Relaxed structures: IrBi2

Films of IrBi2 were cut with (001) or (110) faces. Each has the bulk's composition, and bare surfaces. The in-plane lattice was held at the bulk's, and all atoms relaxed.

The (001) surface of IrBi2 (C2/m), 11.4 Å film, relaxed in PBEsol:
12
Lattice="4.1035 0 0 -2.0517 6.4619 0 0 0 22.5213" pbc="T T F"
Bi 2.052 3.724 6.416
Bi 2.052 0.588 7.254
Ir 0 2.4 7.519
Ir 2.052 2.422 9.372
Bi 0 4.298 9.483
Bi 0 0.811 10.358
Bi 2.052 2.894 12.164
Bi 0 5.869 13.039
Ir 0 1.283 13.149
Ir 2.052 1.305 15.002
Bi 0 3.117 15.267
Bi 2.052 6.443 16.105

The (110) surface of IrBi2 (C2/m), 7.8 Å film, relaxed in PBEsol:
12
Lattice="5.8651 -0.0001 0 -1.5182 6.6076 0 0 0 19.5923" pbc="T T F"
Bi -0.059 4.23 6.451
Ir 3.303 3.682 7.129
Bi 1.475 1.697 7.421
Bi 2.758 6.124 8.081
Ir 1.236 3.988 8.956
Bi 4.491 3.049 9.431
Bi -0.144 6.108 10.161
Ir 3.111 5.169 10.637
Bi 1.589 3.033 11.512
Bi 4.39 0.852 12.171
Ir 1.044 5.475 12.463
Bi 4.405 4.927 13.142
